Relaxed structures: PtAl2

Films of PtAl2 were cut with (110), (111) or (311) faces. Each has the bulk's composition, and bare surfaces. The in-plane lattice was held at the bulk's, and all atoms relaxed.

The (110) surface of PtAl2 (Fm-3m), 10.4 Å film, relaxed in PBEsol (Quantum ESPRESSO):
15
Lattice="4.1667 0 0 0 5.8926 0 0 0 21.3333" pbc="T T F"
Al 0 1.559 6.603
Pt 2.083 2.946 6.585
Al 0 4.333 6.603
Pt 0 0 8.552
Al 2.083 1.472 8.606
Al 2.083 4.421 8.606
Al 0 1.459 10.667
Pt 2.083 2.946 10.667
Al 0 4.434 10.667
Al 2.083 1.472 12.728
Al 2.083 4.421 12.728
Pt 0 0 12.782
Al 0 1.559 14.731
Pt 2.083 2.946 14.748
Al 0 4.333 14.731

The (111) surface of PtAl2 (Fm-3m), 10.2 Å film, relaxed in PBEsol (Quantum ESPRESSO):
9
Lattice="4.1667 0 0 -2.0833 3.6084 0 0 0 21.5051" pbc="T T F"
Al 0 0 6.722
Pt 0 2.406 7.383
Al 2.083 1.203 8.202
Al 0 2.406 9.896
Pt 2.083 1.203 10.753
Al 0 0 11.609
Al 2.083 1.203 13.303
Pt 0 0 14.122
Al 0 2.406 14.783

The (311) surface of PtAl2 (Fm-3m), 10.7 Å film, relaxed in PBEsol (Quantum ESPRESSO):
18
Lattice="7.2169 0 0 -1.2028 3.9893 0 0 0 22.7716" pbc="T T F"
Al 0.042 2.188 6.627
Pt 2.338 2.881 7.035
Al 4.706 3.595 7.492
Al 3.514 1.06 8.221
Pt 5.965 1.799 8.687
Al 1.188 2.534 9.218
Al 6.003 3.986 10.064
Pt 2.4 0.724 10.494
Al 4.795 1.446 10.942
Al 2.422 2.906 11.83
Pt 4.817 3.628 12.278
Al 1.214 0.366 12.708
Al 6.029 1.818 13.554
Pt 1.252 2.553 14.085
Al 3.703 3.292 14.551
Al 2.51 0.757 15.28
Pt 4.879 1.471 15.737
Al -0.042 2.163 16.144
